Relaxed structures: HfZrC

In HfZrC, one Hf atom in 8 was replaced by Ti, Mo or W. All runs used one cell of 24 atoms, in which the atoms and the lattice relaxed.

HfZrC (Pmn21), relaxed in r2SCAN+D3(BJ):
{"group": "Pmn2_1", "cell": {"a": 3.371, "b": 5.437, "c": 5.433}, "sites": [["C", "2a", 0, 0.7425, 0.0014], ["Hf", "2a", 0, 0.4517, 0.7017], ["Zr", "2a", 0, 0.047, 0.2969]]}

Ti substituting for Hf in HfZrC (Pmn21), 1 in 8, relaxed in r2SCAN:
24
Lattice="0 5.4611 5.4569 0 -5.4097 5.4055 6.7408 0.0257 5.4312" pbc="T T T"
Zr 0 0.277 3.817
Zr 3.397 0.277 3.817
Hf 1.682 -2.42 4.304
Hf 1.677 2.983 4.37
C 0 -1.373 5.413
C 3.373 -1.373 5.417
C 0 4.005 5.503
Zr 1.68 -0.205 6.519
Zr 5.064 -0.246 6.551
Zr 1.677 5.19 6.577
Hf 0 -2.947 7.039
Hf 3.372 -2.947 7.038
Ti 0 2.464 7.084
Hf 3.369 2.488 7.064
C 1.69 -3.991 8.115
C 5.051 1.444 8.141
C 1.639 1.474 8.109
Zr 3.344 0.303 9.248
Zr 0 0.292 9.257
Hf 5.059 -2.394 9.735
Hf 5.064 3.009 9.801
C 3.368 -1.347 10.848
Zr 5.061 -0.18 11.95
C 5.102 1.5 13.54

Ti substituting for Hf in HfZrC (Pmn21), 1 in 8, relaxed in LDA:
24
Lattice="0 5.3809 5.3771 0 -5.3301 5.3263 6.6146 0.0254 5.3517" pbc="T T T"
Zr 0 0.27 3.763
Zr 3.336 0.273 3.761
Hf 1.649 -2.389 4.236
Hf 1.646 2.933 4.303
C 0 -1.35 5.335
C 3.308 -1.347 5.335
C 0 3.947 5.427
Zr 1.647 -0.199 6.426
Zr 4.968 -0.239 6.46
Zr 1.646 5.116 6.486
Hf 0 -2.899 6.932
Hf 3.313 -2.898 6.929
Ti 0 2.433 6.977
Hf 3.302 2.458 6.955
C 1.661 -3.936 7.998
C 1.606 1.447 7.993
C 4.954 1.419 8.023
Zr 0 0.283 9.127
Zr 3.279 0.298 9.112
Hf 4.966 -2.363 9.588
Hf 4.969 2.959 9.655
C 3.307 -1.321 10.687
Zr 4.968 -0.174 11.778
C 5.009 1.472 13.345

Mo substituting for Hf in HfZrC (Pmn21), 1 in 8, relaxed in r2SCAN:
24
Lattice="0 5.4674 5.4548 0 -5.3957 5.383 6.7138 0.0359 5.4189" pbc="T T T"
Zr 0 0.29 3.809
Zr 3.419 0.295 3.803
Hf 1.66 -2.39 4.265
Hf 1.678 2.974 4.375
C 0 -1.358 5.399
C 3.354 -1.353 5.394
C 0 4.005 5.511
Zr 1.661 -0.181 6.493
Zr 5.036 -0.249 6.559
Zr 1.678 5.183 6.594
Hf 0 -2.934 7.013
Hf 3.369 -2.928 7.005
Hf 3.345 2.504 7.041
Mo 0 2.465 7.081
C 1.69 -3.971 8.088
C 1.623 1.476 8.101
C 5.024 1.461 8.124
Zr 3.295 0.331 9.222
Zr 0 0.292 9.261
Hf 5.054 -2.354 9.684
Hf 5.036 3.009 9.794
C 3.36 -1.318 10.813
Zr 5.053 -0.145 11.912
C 5.091 1.511 13.52

Mo substituting for Hf in HfZrC (Pmn21), 1 in 8, relaxed in LDA:
24
Lattice="0 5.3884 5.3754 0 -5.3183 5.3053 6.5926 0.035 5.3404" pbc="T T T"
Zr 3.357 0.291 3.749
Zr 0 0.283 3.757
Hf 1.631 -2.358 4.2
Hf 1.648 2.924 4.309
C 0 -1.338 5.322
C 3.292 -1.327 5.312
C 0 3.947 5.434
Zr 1.631 -0.176 6.401
Zr 4.945 -0.244 6.471
Zr 1.648 5.109 6.506
Hf 0 -2.888 6.906
Hf 3.31 -2.882 6.898
Hf 3.283 2.472 6.933
Mo 0 2.433 6.974
C 1.661 -3.917 7.972
C 4.932 1.436 8.007
C 1.59 1.451 7.984
Zr 0 0.281 9.134
Zr 3.236 0.326 9.089
Hf 4.961 -2.323 9.54
Hf 4.945 2.959 9.65
C 3.3 -1.292 10.653
Zr 4.961 -0.141 11.741
C 5.002 1.487 13.325

W substituting for Hf in HfZrC (Pmn21), 1 in 8, relaxed in r2SCAN:
24
Lattice="0 5.4699 5.4555 0 -5.3917 5.3772 6.7107 0.0391 5.4163" pbc="T T T"
Zr 0 0.291 3.811
Zr 3.425 0.3 3.799
Hf 1.659 -2.384 4.261
Hf 1.68 2.974 4.375
C 0 -1.358 5.398
C 3.351 -1.348 5.388
C 0 3.995 5.524
Zr 1.66 -0.177 6.486
Zr 5.032 -0.245 6.557
Zr 1.679 5.186 6.596
Hf 0 -2.931 7.01
Hf 3.37 -2.921 6.998
Hf 3.34 2.509 7.037
W 0 2.464 7.082
C 1.691 -3.965 8.081
C 1.608 1.488 8.089
C 5.019 1.466 8.12
Zr 3.286 0.339 9.215
Zr 0 0.287 9.266
Hf 5.052 -2.345 9.677
Hf 5.031 3.013 9.791
C 3.36 -1.308 10.805
Zr 5.051 -0.138 11.903
C 5.103 1.527 13.506

W substituting for Hf in HfZrC (Pmn21), 1 in 8, relaxed in LDA:
24
Lattice="0 5.3903 5.3763 0 -5.3156 5.3015 6.592 0.0374 5.3389" pbc="T T T"
Zr 3.362 0.295 3.746
Zr 0 0.283 3.759
Hf 1.63 -2.353 4.196
Hf 1.649 2.924 4.311
C 0 -1.338 5.323
C 3.29 -1.323 5.308
C 0 3.941 5.443
Zr 1.63 -0.172 6.396
Zr 4.943 -0.242 6.47
Zr 1.649 5.111 6.507
Hf 0 -2.887 6.906
Hf 3.312 -2.877 6.894
Hf 3.28 2.476 6.931
W 0 2.432 6.975
C 1.662 -3.913 7.968
C 4.93 1.44 8.005
C 1.581 1.459 7.978
Zr 0 0.277 9.138
Zr 3.23 0.332 9.085
Hf 4.962 -2.316 9.535
Hf 4.943 2.961 9.65
C 3.302 -1.286 10.647
Zr 4.962 -0.135 11.734
C 5.011 1.497 13.317

W substituting for Hf in HfZrC (Pmn21), 1 in 8, relaxed in r2SCAN+D3(BJ):
24
Lattice="0 5.4504 5.4345 0 -5.3735 5.3576 6.6883 0.0385 5.3961" pbc="T T T"
Zr 0 0.29 3.799
Zr 3.413 0.299 3.786
Hf 1.654 -2.377 4.244
Hf 1.674 2.963 4.357
C 0 -1.354 5.379
C 3.339 -1.343 5.368
C 0 3.982 5.501
Zr 1.655 -0.177 6.464
Zr 5.015 -0.244 6.534
Zr 1.674 5.168 6.573
Hf 0 -2.921 6.982
Hf 3.359 -2.912 6.97
Hf 3.329 2.5 7.009
W 0 2.456 7.052
C 1.686 -3.953 8.052
C 1.603 1.481 8.059
C 5.003 1.459 8.09
Zr 0 0.286 9.233
Zr 3.275 0.337 9.183
Hf 5.035 -2.338 9.64
Hf 5.014 3.002 9.753
C 3.349 -1.304 10.764
Zr 5.034 -0.139 11.86
C 5.085 1.52 13.455
